Relaxed structures: GaSe

Films of GaSe were cut with (10-10) or (11-20) faces. Each has the bulk's composition, and bare surfaces. The in-plane lattice was held at the bulk's, and all atoms relaxed.

The (10-10) surface of GaSe (P63/mmc), 9.9 Å film, relaxed in PBE (GPAW):
12
Lattice="3.8269 0 0 0 6.7556 0 0 0 21.8379" pbc="T T F"
Se 0 1.689 6.571
Ga 1.913 0.165 7.71
Ga 1.913 3.212 7.71
Se 0 5.067 8.389
Se 1.913 1.689 9.889
Ga 0 0 10.919
Ga 0 3.378 10.919
Se 1.913 5.067 11.949
Se 0 1.689 13.449
Ga 1.913 3.543 14.128
Ga 1.913 6.59 14.128
Se 0 5.067 15.267
